Computed properties of Sn4GeS2Se8 (P3m1)

This crystal was built from Sn4PtS2Se8 (P3m1; itself made from SnSe2 by substitution) by replacing Pt by Ge.

Structure relaxed by rev-vdW-DF2 in the program VASP. Also run on that structure: r2SCAN (VASP).

Computing times, on virtual CPUs of a shared server
Method | k-points | Work | Runs | Total CPU time
rev-vdW-DF2 (VASP) | 9×9×1 | 4 cells of 15 atoms, relaxed | 45 | 19 h
r2SCAN (VASP) | 9×9×1 | 4 cells of 15 atoms, fixed geometry | 25 | 3.9 h
This crystal was computed as one of a series. A total includes any relaxation, mostly from another method's geometry, and further runs for band edges, spin states, other properties or references, whose cells and meshes can differ.

The formation energy's elemental references include the S8 molecule.

Property | Method and value
Band gap (eV) | rev-vdW-DF2 gives 0.08, r2SCAN gives 0.32
Formation energy (eV/atom) | rev-vdW-DF2 gives −0.307
Volume per atom (Å³) | rev-vdW-DF2 gives 24.85
Harmonic-mean electron mass (m_e) | r2SCAN gives 0.490
Harmonic-mean hole mass (m_e) | r2SCAN gives 1.03

data_Sn4GeS2Se8
_symmetry_space_group_name_H-M 'P3m1'
_symmetry_Int_Tables_number 156
_cell_length_a 3.79
_cell_length_b 3.79
_cell_length_c 29.959
_cell_angle_alpha 90
_cell_angle_beta 90
_cell_angle_gamma 120
loop_
_atom_site_label
_atom_site_fract_x
_atom_site_fract_y
_atom_site_fract_z
S1 0.3333 0.6667 0.2478
S2 0.3333 0.6667 0.8548
Se1 0.6667 0.3333 0.1549
Se2 0.3333 0.6667 0.0594
Se3 0.6667 0.3333 0.3361
Se4 0.6667 0.3333 0.544
Se5 0.3333 0.6667 0.4446
Se6 0.6667 0.3333 0.7521
Se7 0.3333 0.6667 0.6525
Se8 0.6667 0.3333 0.9509
Sn1 0 0 0.005
Sn2 0 0 0.3902
Sn3 0 0 0.5982
Sn4 0 0 0.806
Ge1 0 0 0.2034

Ge has 3 S at 2.56 and 3 Se at 2.63 Å.